Pd3Pt3Al8 (P2/m)

Pd3Pt3Al8 was modelled from Pt3Ge4 (R-3m) by replacing 50% of the Pt by Pd in an ordered pattern, then rearranging the Pt and Pd atoms into a pattern of space group P2/m, then replacing Ge by Al.

Structure relaxed by r2SCAN in the program VASP. Relaxed separately: the machine-learned potential PET-OMat-S.

Computing times, on virtual CPUs of a shared Intel Xeon server
Method | k-points | One run
r2SCAN (VASP) | 9×5×4 | not given
r2SCAN (GPAW) | 9×5×4 | 7.2 min on 8 CPUs
MS-PBEl (VASP) | 9×5×4 | not given
r2SCAN+rVV10 (VASP) | 9×5×4 | not given
PET-OMat-S | n/a | under 1 s on 1 CPU
One run is the wall time to compute the 14-atom cell from scratch, at fixed geometry with those k-points, plus any analysis of its bands, orbitals and charges, which differs between methods.

The cell's proportions changed by 28% as it relaxed. The density of states is a broadened average over interpolated bands, and can be 20% or more from the value at the Fermi level itself.

Property | r2SCAN | PET-OMat-S
Formation energy (eV/atom) | −0.768 | −0.731
Volume per atom (Å³) | 16.31 | 16.63
Bulk modulus (GPa) | n/a | 99
Density of states within 0.4 eV of E_F (states/eV per atom) | 0.26 | n/a

It has no band gap in r2SCAN.

At 0 K, PET-OMat-S finds it unstable, with imaginary vibration at the zone centre (down to 42i cm⁻¹).

The crystal is monoclinic (P2/m). Its primitive cell in extended XYZ format, in Å:
14
Lattice="4.0432 0 0 0 -5.9564 0.1757 0 2.2146 -9.5456" pbc="T T T"
Al 0 -3.62 -4.083
Al 2.022 -0.952 -3.629
Al 0 -0.114 -5.301
Al 2.022 -2.783 -5.755
Al 2.022 1.45 -8.312
Al 0 -1.629 -7.889
Al 2.022 -5.185 -1.073
Al 0 -2.106 -1.495
Pt 0 -5.953 0.168
Pt 0 -4.02 -6.564
Pt 0 0.285 -2.82
Pd 2.022 -2.975 0.081
Pd 2.022 -0.462 -6.661
Pd 2.022 -3.272 -2.724